Ag5Y (P4/mmm)

This crystal was built from Mg5Y (P4/mmm) by replacing Mg by Ag.

Method
We optimised the atoms and lattice with plane-wave r2SCAN in our DFT code, keeping the symmetry. For comparison we relaxed it with the hybrid HSE06 (our DFT code).

Computing times, on virtual CPUs of a shared Intel Xeon server
Method | k-points | One run
r2SCAN (our DFT code) | 11×11×4 | 72 s on 1 CPU
r2SCAN (VASP) | 11×11×4 | not given
r2SCAN+SOC (our DFT code) | 11×11×4 | 82 s on 2 CPUs
HSE06 (our DFT code) | 9×9×3 | 70 s on 4 CPUs
One run is the wall time to compute the 6-atom cell from scratch, at fixed geometry with those k-points, plus any analysis of its bands, orbitals and charges, which differs between methods.

A machine-learned potential finds that this structure, once disturbed, distorts and gains at least 6 meV per atom. The plasma energy is the unscreened one, from the bands' slopes on the Fermi surface, which was sampled on a fine grid of its own, and not on the k-mesh. It is not the plasmon's energy, which is shifted by transitions between bands. Among metals that have been measured, Drude fits to optical data mostly come within 10% of such values for simple and noble metals. They are up to about 40% lower for transition metals and their compounds, and lower still for strongly correlated ones. The mean over directions is a root mean square. The product ρλ of resistivity and mean free path follows from the Fermi surface alone, which was sampled on a fine grid of its own, and not on the k-mesh. It assumes one mean free path λ for all electrons, and gives neither ρ nor λ by itself. The smaller it is, the less resistivity a thin film's or wire's surfaces add. As a guide to real films it is rough: among metals that have been measured, fits to resistivity against thickness match it for some, and are larger for most, at times tenfold. The mean over directions is a harmonic one. HSE06 tends to make a metal's bands too wide and its moments too large, so a GGA is often nearer to measurement.

Properties
Formation energy (eV/atom): r2SCAN gives −0.103, HSE06 gives −0.109
Volume per atom (Å³): r2SCAN gives 19.47, HSE06 gives 19.90
Drude plasma energy (mean over directions), in eV: r2SCAN gives 5.81
Resistivity times mean free path, ρλ (mean over directions), in 10⁻¹⁶ Ω m²: r2SCAN gives 12.7

It has no band gap in r2SCAN. It has none in HSE06 either.

Stability
At 0 K, PBEsol in our DFT code finds no imaginary vibration at the zone centre, though the machine-learned potential MACE-MPA-0 finds a vibration that is very soft or unstable.

Structure
The crystal is tetragonal (P4/mmm). Its primitive cell in POSCAR format:
Ag5Y
1.0
3.5071 0 0
0 3.5071 0
0 0 9.4982
Ag Y
5 1
Direct
0.5 0.5 0.5
0 0 0.3458
0 0 0.6542
0.5 0.5 0.1942
0.5 0.5 0.8058
0 0 0